Sc2Fe17 (R-3m)

Sc2Fe17 was modelled from Y2Fe17 (R-3m) by replacing Y by Sc.

Method
The geometry is from PBEsol (our DFT code, 420 eV cutoff) under symmetry constraints. Single-point runs followed with the hybrid HSE06 (our DFT code) and r2SCAN (VASP). Values from the machine-learned potential MACE-MPA-0 follow a separate relaxation.

Computing times, on virtual CPUs of a shared AMD EPYC server
Method | k-points | One run
PBEsol (our DFT code) | 5×5×5 | 2.1 min on 1 CPU
r2SCAN (VASP) | 5×5×5 | not given
HSE06 (our DFT code) | 5×5×5 | 1.7 min on 16 CPUs
MACE-MPA-0 | n/a | under 1 s on 1 CPU
PBEsol+DMFT (w2dynamics) | 6×6×6 | not given
One run is the wall time to compute the 19-atom cell from scratch, at fixed geometry with those k-points, plus any analysis of its bands, orbitals and charges, which differs between methods. DMFT's k-points and times are for primitive cells, which can have fewer atoms, and one run covers its bands and all the iterations of its loop.

HSE06 tends to make a metal's bands too wide and its moments too large, so a GGA is often nearer to measurement. The density of states is a broadened average over interpolated bands, and can be 20% or more from the value at the Fermi level itself. The spins were started parallel, and another order may lie lower.

Structure
data_Sc2Fe17
_symmetry_space_group_name_H-M 'R-3m'
_symmetry_Int_Tables_number 166
_cell_length_a 8.05
_cell_length_b 8.05
_cell_length_c 12.08
_cell_angle_alpha 90
_cell_angle_beta 90
_cell_angle_gamma 120
loop_
_atom_site_label
_atom_site_fract_x
_atom_site_fract_y
_atom_site_fract_z
Fe1 0 0 0.0948
Fe2 0 0.5 0.5
Fe3 0 0.309 0
Fe4 0.0029 0.5015 0.1595
Sc1 0 0 0.3396

Properties
Property | Method and value
Formation energy (eV/atom) | PBEsol gives −0.019, MACE-MPA-0 gives −0.005
Spin moment per atom (μB) | PBEsol gives 1.56, HSE06 gives 2.29, r2SCAN gives 2.12
Volume per atom (Å³) | PBEsol gives 11.89, MACE-MPA-0 gives 12.96
Bulk modulus (GPa) | MACE-MPA-0 gives 102
Density of states within 0.4 eV of E_F (states/eV per atom) | PBEsol gives 1.26, HSE06 gives 0.35, r2SCAN gives 0.60

It has no band gap in PBEsol, and the states at the Fermi level are mainly Fe d. It has none in HSE06 either. Dynamical mean-field theory (PBEsol+DMFT in w2dynamics; U = 6.6 eV and J = 0.82 eV on Fe d) describes the paramagnet at 600 K. Such results depend on U and J. The paramagnet is a metal whose quasiparticles are damped, so its mass enhancement is rough. It has a mass enhancement of 2.6 and unscreened d moments of up to 1.3 μB.

Stability
At 0 K, MACE-MPA-0 finds no imaginary vibration at the zone centre.